Relaxed structures: HfN

Hydrostatic pressure was applied to HfN. The atoms and the lattice relaxed at each pressure.

HfN (Fm-3m), at 3 GPa, relaxed in PBE (SIESTA):
{"group": "Fm-3m", "cell": {"a": 4.538}, "sites": [["Hf", "4a", 0, 0, 0], ["N", "4b", 0, 0, 0.5]]}

HfN (Fm-3m), at 6 GPa, relaxed in LDA (GPAW):
{"group": "Fm-3m", "cell": {"a": 4.44}, "sites": [["Hf", "4a", 0, 0, 0], ["N", "4b", 0, 0, 0.5]]}

HfN (Fm-3m), at 6 GPa, relaxed in PBE (SIESTA):
{"group": "Fm-3m", "cell": {"a": 4.521}, "sites": [["Hf", "4a", 0, 0, 0], ["N", "4b", 0, 0, 0.5]]}

HfN (Fm-3m), at 12 GPa, relaxed in PBEsol (VASP):
{"group": "Fm-3m", "cell": {"a": 4.434}, "sites": [["Hf", "4a", 0, 0, 0], ["N", "4b", 0, 0, 0.5]]}

HfN (Fm-3m), at 12 GPa, relaxed in LDA (GPAW):
{"group": "Fm-3m", "cell": {"a": 4.414}, "sites": [["Hf", "4a", 0, 0, 0], ["N", "4b", 0, 0, 0.5]]}

HfN (Fm-3m), at 12 GPa, relaxed in PBE (SIESTA):
{"group": "Fm-3m", "cell": {"a": 4.495}, "sites": [["Hf", "4a", 0, 0, 0], ["N", "4b", 0, 0, 0.5]]}
